Relaxed structures: Co3Si

The amount of Li in Co3Si was varied, by putting it in place of one Si atom in cells of 24 and 16 atoms. In each cell the atoms and the lattice relaxed.

Li substituting for Si in Co3Si (P63/mmc), 16.7% Li, spin-polarized, relaxed in r2SCAN (doubtful: the cells may be in different spin or electronic states, so their differences needn't come from the stated change):
{"group": "R32", "cell": {"a": 8.534, "c": 12.135}, "sites": [["Co", "9d", 0, 0.8328, 0], ["Co", "9e", 0, 0.4921, 0.5], ["Co", "18f", 0.0025, 0.8372, 0.3301], ["Co", "18f", 0.0044, 0.5037, 0.1678], ["Li", "3b", 0, 0, 0.5], ["Si", "6c", 0, 0, 0.1594], ["Si", "9d", 0, 0.3329, 0]]}

Li substituting for Si in Co3Si (P63/mmc), 16.7% Li, spin-polarized, relaxed in PBEsol (doubtful: the cells may be in different spin or electronic states, so their differences needn't come from the stated change):
{"group": "R32", "cell": {"a": 8.517, "c": 11.829}, "sites": [["Co", "9d", 0, 0.8341, 0], ["Co", "9e", 0, 0.4968, 0.5], ["Co", "18f", 0.0001, 0.8352, 0.6683], ["Co", "18f", 0.0004, 0.5006, 0.8326], ["Li", "3b", 0, 0, 0.5], ["Si", "6c", 0, 0, 0.1642], ["Si", "9d", 0, 0.3358, 0]]}

Li substituting for Si in Co3Si (P63/mmc), 25% Li, spin-polarized, relaxed in r2SCAN (doubtful: the cells may be in different spin or electronic states, so their differences needn't come from the stated change):
{"group": "P-6m2", "cell": {"a": 4.912, "c": 8.142}, "sites": [["Co", "3j", 0.0014, 0.5007, 0], ["Co", "3k", 0.0065, 0.5032, 0.5], ["Co", "6n", 0.331, 0.1655, 0.2525], ["Li", "1a", 0, 0, 0], ["Si", "1b", 0, 0, 0.5], ["Si", "2h", "1/3", "2/3", 0.2467]]}

Li substituting for Si in Co3Si (P63/mmc), 25% Li, spin-polarized, relaxed in PBEsol (doubtful: the cells may be in different spin or electronic states, so their differences needn't come from the stated change):
{"group": "P-6m2", "cell": {"a": 4.911, "c": 7.91}, "sites": [["Co", "3j", 0.501, 0.0019, 0], ["Co", "3k", 0.004, 0.502, 0.5], ["Co", "6n", 0.3303, 0.1652, 0.2514], ["Li", "1a", 0, 0, 0], ["Si", "1b", 0, 0, 0.5], ["Si", "2h", "1/3", "2/3", 0.2459]]}

Li substituting for Si in Co3Si (P63/mmc), 25% Li, spin-polarized, relaxed in HSE06 (doubtful):
{"group": "P-6m2", "cell": {"a": 5.05, "c": 8.368}, "sites": [["Co", "3j", 0.5011, 0.0021, 0], ["Co", "3k", 0.5018, 0.0036, 0.5], ["Co", "6n", 0.3351, 0.1676, 0.2565], ["Li", "1a", 0, 0, 0], ["Si", "1b", 0, 0, 0.5], ["Si", "2h", "1/3", "2/3", 0.2384]]}
